Relaxed structures: Cd4OF6

In Cd4OF6, one F atom in 24 (site 1 of 2) was replaced by H, S or Cl. All runs used one cell of 44 atoms, in which the atoms and the lattice relaxed.

Cd4OF6 (P42/nmc), relaxed in HSE06:
{"group": "P4_2/nmc", "origin": 2, "cell": {"a": 7.54, "c": 5.443}, "sites": [["Cd", "8g", 0.001, 0.25, 0.9469], ["F", "4d", 0.25, 0.25, 0.1717], ["F", "8f", 0.0373, 0.5373, 0.75], ["O", "2a", 0.25, 0.75, 0.25]]}

Cd4OF6 (P42/nmc), relaxed in PBEsol:
{"group": "P4_2/nmc", "origin": 2, "cell": {"a": 7.493, "c": 5.412}, "sites": [["Cd", "8g", 0.0014, 0.25, 0.9468], ["F", "4d", 0.25, 0.25, 0.1739], ["F", "8f", 0.0368, 0.5368, 0.75], ["O", "2a", 0.25, 0.75, 0.25]]}

Cd4OF6 (P42/nmc), relaxed in r2SCAN+rVV10:
{"group": "P4_2/nmc", "origin": 2, "cell": {"a": 7.476, "c": 5.387}, "sites": [["Cd", "8g", 0.0021, 0.25, 0.9469], ["F", "4d", 0.25, 0.25, 0.1782], ["F", "8f", 0.0376, 0.5376, 0.75], ["O", "2a", 0.25, 0.75, 0.25]]}

Cd4OF6 (P42/nmc), relaxed in HSE12s:
{"group": "P4_2/nmc", "origin": 2, "cell": {"a": 7.5, "c": 5.406}, "sites": [["Cd", "8g", 0.0013, 0.25, 0.9473], ["F", "4d", 0.25, 0.25, 0.1745], ["F", "8f", 0.0372, 0.5372, 0.75], ["O", "2a", 0.25, 0.75, 0.25]]}

H substituting for F (site 1 of 2) in Cd4OF6 (P42/nmc), 1 in 24, relaxed in HSE06:
{"group": "Fmm2", "cell": {"a": 14.865, "b": 15.196, "c": 10.953}, "sites": [["Cd", "8c", 0, 0.1246, 0.3445], ["Cd", "8c", 0, 0.1285, 0.8528], ["Cd", "8d", 0.1152, 0, 0.6016], ["Cd", "8d", 0.1282, 0, 0.0984], ["Cd", "16e", 0.126, 0.2493, 0.6523], ["Cd", "16e", 0.2483, 0.1247, 0.4038], ["F", "4a", 0, 0, 0.1982], ["F", "4a", 0, 0, 0.4441], ["F", "4a", 0, 0, 0.9441], ["F", "8b", 0.25, 0.25, 0.0398], ["F", "8b", 0.25, 0.25, 0.2916], ["F", "16e", 0.1047, 0.1456, 0.5006], ["F", "16e", 0.1071, 0.1421, 0.004], ["F", "16e", 0.141, 0.106, 0.755], ["F", "16e", 0.1443, 0.106, 0.2507], ["H", "4a", 0, 0, 0.6823], ["O", "8c", 0, 0.2497, 0.2506], ["O", "8d", 0.2437, 0, 0.5038]]}

H substituting for F (site 1 of 2) in Cd4OF6 (P42/nmc), 1 in 24, relaxed in PBEsol:
{"group": "Fmm2", "cell": {"a": 14.773, "b": 15.096, "c": 10.88}, "sites": [["Cd", "8c", 0, 0.1244, 0.3444], ["Cd", "8c", 0, 0.1275, 0.8516], ["Cd", "8d", 0.1147, 0, 0.6021], ["Cd", "8d", 0.1277, 0, 0.0979], ["Cd", "16e", 0.1263, 0.2494, 0.6522], ["Cd", "16e", 0.2482, 0.1249, 0.4039], ["F", "4a", 0, 0, 0.2011], ["F", "4a", 0, 0, 0.447], ["F", "4a", 0, 0, 0.9475], ["F", "8b", 0.25, 0.25, 0.0381], ["F", "8b", 0.25, 0.25, 0.2905], ["F", "16e", 0.1047, 0.1449, 0.5009], ["F", "16e", 0.1072, 0.142, 0.0034], ["F", "16e", 0.141, 0.1058, 0.7546], ["F", "16e", 0.1442, 0.1063, 0.2501], ["H", "4a", 0, 0, 0.6856], ["O", "8c", 0, 0.2499, 0.2504], ["O", "8d", 0.2434, 0, 0.5041]]}

H substituting for F (site 1 of 2) in Cd4OF6 (P42/nmc), 1 in 24, relaxed in r2SCAN:
{"group": "Fmm2", "cell": {"a": 14.831, "b": 15.107, "c": 10.866}, "sites": [["Cd", "8c", 0, 0.124, 0.3447], ["Cd", "8c", 0, 0.1266, 0.8507], ["Cd", "8d", 0.115, 0, 0.6026], ["Cd", "8d", 0.127, 0, 0.0978], ["Cd", "16e", 0.1265, 0.2496, 0.6519], ["Cd", "16e", 0.2482, 0.1252, 0.4038], ["F", "4a", 0, 0, 0.2036], ["F", "4a", 0, 0, 0.4496], ["F", "4a", 0, 0, 0.9506], ["F", "8b", 0.25, 0.25, 0.0367], ["F", "8b", 0.25, 0.25, 0.289], ["F", "16e", 0.1045, 0.1451, 0.5008], ["F", "16e", 0.1068, 0.1423, 0.0029], ["F", "16e", 0.1418, 0.1058, 0.7544], ["F", "16e", 0.1442, 0.1062, 0.2499], ["H", "4a", 0, 0, 0.6897], ["O", "8c", 0, 0.25, 0.7503], ["O", "8d", 0.2438, 0, 0.5041]]}

H substituting for F (site 1 of 2) in Cd4OF6 (P42/nmc), 1 in 24, relaxed in r2SCAN+rVV10:
{"group": "Fmm2", "cell": {"a": 14.777, "b": 15.03, "c": 10.806}, "sites": [["Cd", "8c", 0, 0.124, 0.3448], ["Cd", "8c", 0, 0.1255, 0.8493], ["Cd", "8d", 0.115, 0, 0.6028], ["Cd", "8d", 0.1267, 0, 0.0975], ["Cd", "16e", 0.1265, 0.2498, 0.6518], ["Cd", "16e", 0.2482, 0.1253, 0.4038], ["F", "4a", 0, 0, 0.2057], ["F", "4a", 0, 0, 0.4518], ["F", "4a", 0, 0, 0.9534], ["F", "8b", 0.25, 0.25, 0.0357], ["F", "8b", 0.25, 0.25, 0.288], ["F", "16e", 0.1043, 0.145, 0.501], ["F", "16e", 0.1065, 0.1425, 0.0023], ["F", "16e", 0.1425, 0.1056, 0.7539], ["F", "16e", 0.1443, 0.1061, 0.2497], ["H", "4a", 0, 0, 0.6938], ["O", "8c", 0, 0.2498, 0.7503], ["O", "8d", 0.2438, 0, 0.5043]]}

H substituting for F (site 1 of 2) in Cd4OF6 (P42/nmc), 1 in 24, relaxed in HSE12s:
{"group": "Fmm2", "cell": {"a": 14.806, "b": 15.102, "c": 10.866}, "sites": [["Cd", "8c", 0, 0.1244, 0.3449], ["Cd", "8c", 0, 0.1276, 0.8518], ["Cd", "8d", 0.1156, 0, 0.6019], ["Cd", "8d", 0.1276, 0, 0.0983], ["Cd", "16e", 0.1261, 0.2495, 0.6519], ["Cd", "16e", 0.2483, 0.125, 0.4036], ["F", "4a", 0, 0, 0.201], ["F", "4a", 0, 0, 0.447], ["F", "4a", 0, 0, 0.9474], ["F", "8b", 0.25, 0.25, 0.0381], ["F", "8b", 0.25, 0.25, 0.2898], ["F", "16e", 0.1048, 0.1454, 0.5006], ["F", "16e", 0.107, 0.1422, 0.0035], ["F", "16e", 0.1414, 0.106, 0.7548], ["F", "16e", 0.1442, 0.1061, 0.2505], ["H", "4a", 0, 0, 0.6867], ["O", "8c", 0, 0.2498, 0.2505], ["O", "8d", 0.2441, 0, 0.5037]]}

S substituting for F (site 1 of 2) in Cd4OF6 (P42/nmc), 1 in 24, spin-polarized, relaxed in HSE06:
{"group": "Fmm2", "cell": {"a": 15.09, "b": 15.204, "c": 11.057}, "sites": [["Cd", "8c", 0, 0.1247, 0.3969], ["Cd", "8c", 0, 0.1297, 0.9128], ["Cd", "8d", 0.1235, 0, 0.1534], ["Cd", "8d", 0.134, 0, 0.6349], ["Cd", "16e", 0.1258, 0.2499, 0.6009], ["Cd", "16e", 0.247, 0.1262, 0.8474], ["F", "4a", 0, 0, 0.0404], ["F", "4a", 0, 0, 0.2777], ["F", "4a", 0, 0, 0.5083], ["F", "8b", 0.25, 0.25, 0.2076], ["F", "8b", 0.25, 0.25, 0.4573], ["F", "16e", 0.1057, 0.1542, 0.7605], ["F", "16e", 0.1079, 0.1432, 0.2528], ["F", "16e", 0.1433, 0.1079, 0.0048], ["F", "16e", 0.148, 0.1083, 0.5013], ["O", "8c", 0, 0.2459, 0.5048], ["O", "8d", 0.2489, 0, 0.2504], ["S", "4a", 0, 0, 0.767]]}

S substituting for F (site 1 of 2) in Cd4OF6 (P42/nmc), 1 in 24, spin-polarized, relaxed in PBEsol:
{"group": "Fmm2", "cell": {"a": 14.996, "b": 15.094, "c": 10.98}, "sites": [["Cd", "8c", 0, 0.1244, 0.3977], ["Cd", "8c", 0, 0.1294, 0.9098], ["Cd", "8d", 0.1237, 0, 0.1534], ["Cd", "8d", 0.1308, 0, 0.638], ["Cd", "16e", 0.1264, 0.2494, 0.0995], ["Cd", "16e", 0.2477, 0.1262, 0.8473], ["F", "4a", 0, 0, 0.0436], ["F", "4a", 0, 0, 0.2813], ["F", "4a", 0, 0, 0.5133], ["F", "8b", 0.25, 0.25, 0.2092], ["F", "8b", 0.25, 0.25, 0.4589], ["F", "16e", 0.1066, 0.1546, 0.7583], ["F", "16e", 0.1081, 0.143, 0.2522], ["F", "16e", 0.1435, 0.108, 0.0035], ["F", "16e", 0.1465, 0.1085, 0.5009], ["O", "8c", 0, 0.2471, 0.5032], ["O", "8d", 0.2494, 0, 0.2499], ["S", "4a", 0, 0, 0.7753]]}

S substituting for F (site 1 of 2) in Cd4OF6 (P42/nmc), 1 in 24, spin-polarized, relaxed in r2SCAN:
{"group": "Fmm2", "cell": {"a": 15.011, "b": 15.145, "c": 10.998}, "sites": [["Cd", "8c", 0, 0.1246, 0.3968], ["Cd", "8c", 0, 0.1293, 0.9122], ["Cd", "8d", 0.1237, 0, 0.1535], ["Cd", "8d", 0.1322, 0, 0.6349], ["Cd", "16e", 0.1267, 0.2497, 0.1001], ["Cd", "16e", 0.2472, 0.1267, 0.8472], ["F", "4a", 0, 0, 0.0422], ["F", "4a", 0, 0, 0.2799], ["F", "4a", 0, 0, 0.5112], ["F", "8b", 0.25, 0.25, 0.211], ["F", "8b", 0.25, 0.25, 0.4607], ["F", "16e", 0.1059, 0.155, 0.7595], ["F", "16e", 0.1081, 0.1429, 0.2515], ["F", "16e", 0.1439, 0.1076, 0.004], ["F", "16e", 0.1468, 0.1088, 0.4997], ["O", "8c", 0, 0.2464, 0.5043], ["O", "8d", 0.2497, 0, 0.2502], ["S", "4a", 0, 0, 0.772]]}

S substituting for F (site 1 of 2) in Cd4OF6 (P42/nmc), 1 in 24, spin-polarized, relaxed in r2SCAN+rVV10:
{"group": "Fmm2", "cell": {"a": 14.941, "b": 15.074, "c": 10.947}, "sites": [["Cd", "8c", 0, 0.1247, 0.3966], ["Cd", "8c", 0, 0.1291, 0.9123], ["Cd", "8d", 0.1237, 0, 0.1535], ["Cd", "8d", 0.1321, 0, 0.6345], ["Cd", "16e", 0.1268, 0.2496, 0.1], ["Cd", "16e", 0.2471, 0.1267, 0.8471], ["F", "4a", 0, 0, 0.0416], ["F", "4a", 0, 0, 0.2796], ["F", "4a", 0, 0, 0.5111], ["F", "8b", 0.25, 0.25, 0.2123], ["F", "8b", 0.25, 0.25, 0.4618], ["F", "16e", 0.1055, 0.1554, 0.7597], ["F", "16e", 0.108, 0.143, 0.2511], ["F", "16e", 0.1443, 0.1073, 0.004], ["F", "16e", 0.1467, 0.1088, 0.4993], ["O", "8c", 0, 0.2464, 0.5043], ["O", "8d", 0.2499, 0, 0.2502], ["S", "4a", 0, 0, 0.7719]]}

S substituting for F (site 1 of 2) in Cd4OF6 (P42/nmc), 1 in 24, spin-polarized, relaxed in HSE12s:
{"group": "Fmm2", "cell": {"a": 15.002, "b": 15.14, "c": 10.988}, "sites": [["Cd", "8c", 0, 0.1248, 0.3964], ["Cd", "8c", 0, 0.1299, 0.913], ["Cd", "8d", 0.1235, 0, 0.1532], ["Cd", "8d", 0.1348, 0, 0.6336], ["Cd", "16e", 0.126, 0.2499, 0.6012], ["Cd", "16e", 0.2468, 0.1265, 0.8475], ["F", "4a", 0, 0, 0.0393], ["F", "4a", 0, 0, 0.2766], ["F", "4a", 0, 0, 0.5066], ["F", "8b", 0.25, 0.25, 0.2092], ["F", "8b", 0.25, 0.25, 0.4592], ["F", "16e", 0.1055, 0.1548, 0.7612], ["F", "16e", 0.108, 0.143, 0.2524], ["F", "16e", 0.1434, 0.1079, 0.0048], ["F", "16e", 0.1479, 0.1087, 0.5009], ["O", "8c", 0, 0.2457, 0.5051], ["O", "8d", 0.2491, 0, 0.2506], ["S", "4a", 0, 0, 0.765]]}

Cl substituting for F (site 1 of 2) in Cd4OF6 (P42/nmc), 1 in 24, relaxed in HSE06:
{"group": "Fmm2", "cell": {"a": 15.057, "b": 15.34, "c": 10.989}, "sites": [["Cd", "8c", 0, 0.123, 0.3999], ["Cd", "8c", 0, 0.1355, 0.9071], ["Cd", "8d", 0.1237, 0, 0.1526], ["Cd", "8d", 0.1332, 0, 0.6368], ["Cd", "16e", 0.1264, 0.2495, 0.1], ["Cd", "16e", 0.2478, 0.1264, 0.8465], ["Cl", "4a", 0, 0, 0.7866], ["F", "4a", 0, 0, 0.0476], ["F", "4a", 0, 0, 0.2891], ["F", "4a", 0, 0, 0.5282], ["F", "8b", 0.25, 0.25, 0.2089], ["F", "8b", 0.25, 0.25, 0.4584], ["F", "16e", 0.1074, 0.1427, 0.2517], ["F", "16e", 0.1092, 0.1522, 0.7538], ["F", "16e", 0.1428, 0.1088, 0.0025], ["F", "16e", 0.1464, 0.1067, 0.4989], ["O", "8c", 0, 0.2443, 0.504], ["O", "8d", 0.2495, 0, 0.2499]]}

Cl substituting for F (site 1 of 2) in Cd4OF6 (P42/nmc), 1 in 24, relaxed in PBEsol:
{"group": "Fmm2", "cell": {"a": 14.971, "b": 15.224, "c": 10.92}, "sites": [["Cd", "8c", 0, 0.1229, 0.3998], ["Cd", "8c", 0, 0.1347, 0.9077], ["Cd", "8d", 0.1236, 0, 0.1525], ["Cd", "8d", 0.1327, 0, 0.6375], ["Cd", "16e", 0.1268, 0.2496, 0.0998], ["Cd", "16e", 0.248, 0.1266, 0.8466], ["Cl", "4a", 0, 0, 0.7866], ["F", "4a", 0, 0, 0.0457], ["F", "4a", 0, 0, 0.288], ["F", "4a", 0, 0, 0.5282], ["F", "8b", 0.25, 0.25, 0.2112], ["F", "8b", 0.25, 0.25, 0.4604], ["F", "16e", 0.1075, 0.1427, 0.2512], ["F", "16e", 0.1093, 0.1508, 0.7528], ["F", "16e", 0.143, 0.1087, 0.0024], ["F", "16e", 0.1457, 0.1072, 0.4984], ["O", "8c", 0, 0.2444, 0.5041], ["O", "8d", 0.2493, 0, 0.2503]]}

Cl substituting for F (site 1 of 2) in Cd4OF6 (P42/nmc), 1 in 24, relaxed in r2SCAN:
{"group": "Fmm2", "cell": {"a": 15.0, "b": 15.266, "c": 10.925}, "sites": [["Cd", "8c", 0, 0.1229, 0.3993], ["Cd", "8c", 0, 0.1346, 0.9083], ["Cd", "8d", 0.1234, 0, 0.1524], ["Cd", "8d", 0.133, 0, 0.6362], ["Cd", "16e", 0.1271, 0.2495, 0.0999], ["Cd", "16e", 0.2478, 0.127, 0.8465], ["Cl", "4a", 0, 0, 0.7851], ["F", "4a", 0, 0, 0.0444], ["F", "4a", 0, 0, 0.2866], ["F", "4a", 0, 0, 0.5263], ["F", "8b", 0.25, 0.25, 0.2124], ["F", "8b", 0.25, 0.25, 0.4616], ["F", "16e", 0.1074, 0.1426, 0.2508], ["F", "16e", 0.1091, 0.1519, 0.7538], ["F", "16e", 0.1433, 0.1084, 0.0026], ["F", "16e", 0.1458, 0.1074, 0.4981], ["O", "8c", 0, 0.2442, 0.5044], ["O", "8d", 0.2495, 0, 0.2504]]}

Cl substituting for F (site 1 of 2) in Cd4OF6 (P42/nmc), 1 in 24, relaxed in r2SCAN+rVV10:
{"group": "Fmm2", "cell": {"a": 14.937, "b": 15.193, "c": 10.875}, "sites": [["Cd", "8c", 0, 0.123, 0.3991], ["Cd", "8c", 0, 0.1343, 0.9086], ["Cd", "8d", 0.1234, 0, 0.1523], ["Cd", "8d", 0.1331, 0, 0.6361], ["Cd", "16e", 0.1272, 0.2495, 0.0999], ["Cd", "16e", 0.2478, 0.127, 0.8466], ["Cl", "4a", 0, 0, 0.7843], ["F", "4a", 0, 0, 0.0432], ["F", "4a", 0, 0, 0.2857], ["F", "4a", 0, 0, 0.5256], ["F", "8b", 0.25, 0.25, 0.2136], ["F", "8b", 0.25, 0.25, 0.4627], ["F", "16e", 0.1072, 0.1428, 0.2505], ["F", "16e", 0.1089, 0.1519, 0.7539], ["F", "16e", 0.1438, 0.1081, 0.0027], ["F", "16e", 0.1458, 0.1075, 0.4979], ["O", "8c", 0, 0.2443, 0.5046], ["O", "8d", 0.2495, 0, 0.2506]]}

Cl substituting for F (site 1 of 2) in Cd4OF6 (P42/nmc), 1 in 24, relaxed in HSE12s:
{"group": "Fmm2", "cell": {"a": 14.984, "b": 15.256, "c": 10.915}, "sites": [["Cd", "8c", 0, 0.123, 0.3995], ["Cd", "8c", 0, 0.135, 0.9075], ["Cd", "8d", 0.1235, 0, 0.1524], ["Cd", "8d", 0.1334, 0, 0.6361], ["Cd", "16e", 0.1267, 0.2495, 0.1002], ["Cd", "16e", 0.2477, 0.1266, 0.8466], ["Cl", "4a", 0, 0, 0.7847], ["F", "4a", 0, 0, 0.0458], ["F", "4a", 0, 0, 0.2874], ["F", "4a", 0, 0, 0.5262], ["F", "8b", 0.25, 0.25, 0.2106], ["F", "8b", 0.25, 0.25, 0.4602], ["F", "16e", 0.1074, 0.1426, 0.2514], ["F", "16e", 0.1093, 0.1525, 0.7543], ["F", "16e", 0.1429, 0.1087, 0.0026], ["F", "16e", 0.1463, 0.1069, 0.4987], ["O", "8c", 0, 0.2444, 0.5041], ["O", "8d", 0.2495, 0, 0.2499]]}
